Relaxed structures: Ge2Si

One point defect at a time was put into Ge2Si: Ge-on-Si antisite; Si-on-Ge antisite (next to 2 Ge and 2 Si); Li interstitial. The perfect cell has 30 atoms. Its lattice was held, and the atoms relaxed.

A neutral Ge-on-Si antisite in Ge2Si (Imma), 30-atom cell, relaxed in PBEsol (GPAW):
30
Lattice="-3.963 -7.9151 0 -7.9261 3.9576 0 1.9815 -5.9363 -8.3838" pbc="T T T"
Si -3.953 -10.888 -7.726
Si -7.921 -6.913 -7.726
Si -3.968 -6.938 -7.726
Si -0.01 -6.921 -7.726
Ge -3.963 -2.968 -7.724
Ge -1.974 -10.883 -6.349
Ge -5.945 -6.926 -6.345
Ge -1.989 -6.926 -6.349
Ge -5.979 -2.966 -6.324
Ge -1.947 -2.97 -6.324
Ge -5.936 -8.902 -4.902
Ge -1.982 -8.905 -4.91
Ge -1.98 -4.954 -4.903
Ge -5.953 -4.95 -4.902
Ge -5.946 -0.982 -4.903
Ge -3.957 -8.9 -3.472
Ge -7.932 -4.952 -3.472
Ge -3.967 -4.942 -3.481
Ge -7.926 -0.989 -3.477
Ge -3.959 -0.995 -3.481
Ge -7.925 -6.935 -2.042
Ge -3.965 -6.917 -2.042
Ge -7.92 -2.966 -2.042
Ge -3.963 -2.968 -2.036
Ge -7.932 0.988 -2.042
Si -5.945 -6.926 -0.66
Si -5.944 -2.977 -0.657
Si -1.982 -2.96 -0.657
Si -9.905 -2.933 -0.679
Si -5.947 0.954 -0.679

A neutral Si-on-Ge antisite (next to 2 Ge and 2 Si) in Ge2Si (Imma), 30-atom cell, relaxed in PBEsol (GPAW):
30
Lattice="-3.963 -7.9151 0 -7.9261 3.9576 0 1.9815 -5.9363 -8.3838" pbc="T T T"
Si -3.971 -10.883 -7.727
Si -7.926 -6.926 -7.724
Si -3.955 -6.926 -7.727
Si 0.035 -6.928 -7.705
Si -3.998 -2.966 -7.705
Ge -1.986 -10.894 -6.346
Ge -5.94 -6.916 -6.346
Ge -1.97 -6.931 -6.346
Si -5.945 -2.968 -6.348
Ge -1.993 -2.963 -6.346
Ge -5.945 -8.897 -4.904
Ge -1.981 -8.912 -4.904
Ge -5.943 -4.913 -4.929
Ge -1.982 -4.947 -4.909
Ge -5.946 -1.023 -4.929
Ge -3.963 -8.905 -3.474
Ge -7.919 -4.945 -3.481
Ge -3.966 -4.938 -3.482
Ge -7.923 -0.998 -3.482
Ge -3.97 -0.991 -3.481
Ge -7.926 -6.926 -2.037
Ge -3.968 -6.919 -2.042
Ge -7.931 -2.972 -2.033
Ge -3.958 -2.964 -2.033
Ge -7.921 0.983 -2.042
Si -5.943 -6.931 -0.654
Si -9.916 -2.969 -0.654
Si -5.945 -2.968 -0.659
Si -1.973 -2.967 -0.654
Si -5.947 0.995 -0.654

A neutral Li interstitial in Ge2Si (Imma), 30-atom cell, relaxed in PBEsol (GPAW):
31
Lattice="-3.963 -7.9151 0 -7.9261 3.9576 0 1.9815 -5.9363 -8.3838" pbc="T T T"
Si -3.978 -10.884 -7.744
Si -7.926 -6.926 -7.735
Si -3.948 -6.925 -7.744
Si 0.001 -6.915 -7.717
Si -3.964 -2.979 -7.717
Ge -1.991 -10.814 -6.388
Ge -5.935 -6.995 -6.388
Ge -1.982 -6.925 -6.354
Ge -1.981 -2.969 -6.354
Ge -5.945 -2.968 -6.346
Ge -5.943 -5.03 -4.956
Ge -5.946 -0.907 -4.956
Ge -5.94 -8.927 -4.899
Ge -1.986 -8.882 -4.899
Ge -1.982 -4.947 -4.925
Ge -3.963 -8.905 -3.474
Ge -7.933 -4.967 -3.473
Ge -3.947 -4.96 -3.479
Li -5.945 -2.968 -3.48
Ge -7.942 -0.976 -3.479
Ge -3.956 -0.969 -3.473
Ge -7.926 -6.926 -2.011
Ge -3.982 -6.931 -2.036
Ge -7.995 -2.969 -1.988
Ge -3.894 -2.967 -1.988
Ge -7.907 0.995 -2.036
Si -5.945 -2.968 -0.65
Si -5.944 -6.928 -0.648
Si -9.964 -2.978 -0.622
Si -1.925 -2.959 -0.622
Si -5.945 0.992 -0.648
